PdAuCu2Sn4 (P2/m)

PdAuCu2Sn4 was built from AuCuSn2 (Pmma; itself made from AuSn by substitution) by making a 1 + 1 superlattice of Au and Pd (100) planes ({0001} on the underlying hexagonal axes).

Method
PBE: plane-wave DFT (GPAW), gave the structure
PET-MAD-S 1.6: machine-learned potential, relaxed for itself
PBEsol: plane-wave DFT (VASP), relaxed for itself

Computing times, on virtual CPUs of a shared server
Method | k-points | One run
PBE (GPAW) | 9×7×5 | 1.8 min on 8 CPUs
PBEsol (VASP) | 9×7×5 | not given
r2SCAN (VASP) | 9×7×5 | not given
PET-MAD-S 1.6 | n/a | under 1 s on 1 CPU
One run is the wall time to compute the 8-atom cell from scratch, at fixed geometry with those k-points, plus any analysis of its bands, orbitals and charges, which differs between methods.

The density of states is a broadened average over interpolated bands, and can be 20% or more from the value at the Fermi level itself.

Structure
The crystal is monoclinic (P2/m). Its primitive cell in extended XYZ format, in Å:
8
Lattice="-4.1571 0 0 0 0.0074 -5.4585 0 -7.3463 0.0106" pbc="T T T"
Cu 0 0.004 -2.729
Cu 0 0 0
Sn 0 -2.342 -1.442
Sn -2.079 -1.16 -4.066
Sn -2.079 -6.179 -1.382
Sn 0 -4.996 -4.006
Pd -2.079 -3.669 -2.724
Au -2.079 -3.673 0.005

Properties
Property | Method and value
Formation energy (eV/atom) | PBE gives −0.173, PET-MAD-S 1.6 gives −0.124, PBEsol gives −0.221
Volume per atom (Å³) | PBE gives 20.84, PET-MAD-S 1.6 gives 20.19, PBEsol gives 19.74
Bulk modulus (GPa) | PET-MAD-S 1.6 gives 83
Density of states within 0.4 eV of E_F (states/eV per atom) | PBE gives 0.38, PBEsol gives 0.36

It has no band gap in PBE.

Stability
At 0 K, PET-MAD-S 1.6 finds no imaginary vibration in a supercell of 32 atoms.